Crystal record: HgMg4S5 (I-4m2)

HgMg4S5 was modelled from HgZn4S5 (I-4m2; itself made from ZnS by substitution) by replacing Zn by Mg.

Method
Our DFT code relaxed the cell in r2SCAN, with our DFT code's soft PAW datasets, plane waves to 500 eV, Gaussian smearing of 0.02 eV. A copy was also relaxed with the hybrid HSE06 (our DFT code) and PBEsol (our DFT code).

Computing times, on virtual CPUs of a shared AMD EPYC server
Method | k-points | One run
r2SCAN (our DFT code) | 7×7×7 | 83 s on 1 CPU
PBEsol (our DFT code) | 7×7×7 | 62 s on 1 CPU
SCAN+rVV10 (VASP) | 7×7×7 | not given
r2SCAN+D4 (our DFT code) | 7×7×7 | 70 s on 1 CPU
DSH (VASP) | 4×4×4 | not given
HSE06 (our DFT code) | 4×4×4 | 90 s on 2 CPUs
One run is the wall time to compute the 10-atom cell from scratch, at fixed geometry with those k-points, plus any analysis of its bands, orbitals and charges, which differs between methods. One run of DSH (VASP) leaves out the run for its permittivity. Semilocal runs correct the energies, forces and stresses of HSE06 (our DFT code) for a coarse k-mesh, and a single run's time leaves them out.

Spin-orbit coupling is left out of the properties listed below, though the crystal holds Hg. The formation energy's elemental references include the S8 molecule. The HSE06 k-mesh is coarse, which can put its gap about 0.05 eV off.

Structure
data_HgMg4S5
_symmetry_space_group_name_H-M 'I-4m2'
_symmetry_Int_Tables_number 119
_cell_length_a 4.052
_cell_length_b 4.052
_cell_length_c 28.404
_cell_angle_alpha 90
_cell_angle_beta 90
_cell_angle_gamma 90
loop_
_atom_site_label
_atom_site_fract_x
_atom_site_fract_y
_atom_site_fract_z
S1 0 0.5 0.152
S2 0.5 0 0.0549
S3 0.5 0 0.25
Mg1 0 0 0.299
Mg2 0 0 0.1031
Hg1 0 0 0.5

Properties
Property | Method and value
Band gap (eV) | r2SCAN gives 2.36, HSE06 gives 2.92, PBEsol gives 1.87
Formation energy (eV/atom) | r2SCAN gives −1.373, HSE06 gives −1.304, PBEsol gives −1.173
Volume per atom (Å³) | r2SCAN gives 23.32, HSE06 gives 23.32, PBEsol gives 23.09
Mean static permittivity | r2SCAN gives 8.7, PBEsol gives 8.7

In r2SCAN the gap is direct; the valence edge is mainly S p; the conduction edge is mainly Hg s, Mg s and S s. The hybrid DSH in the program VASP disagrees on the band gap, giving 3.96 eV.

Stability
At 0 K, r2SCAN finds no imaginary vibration at the zone centre.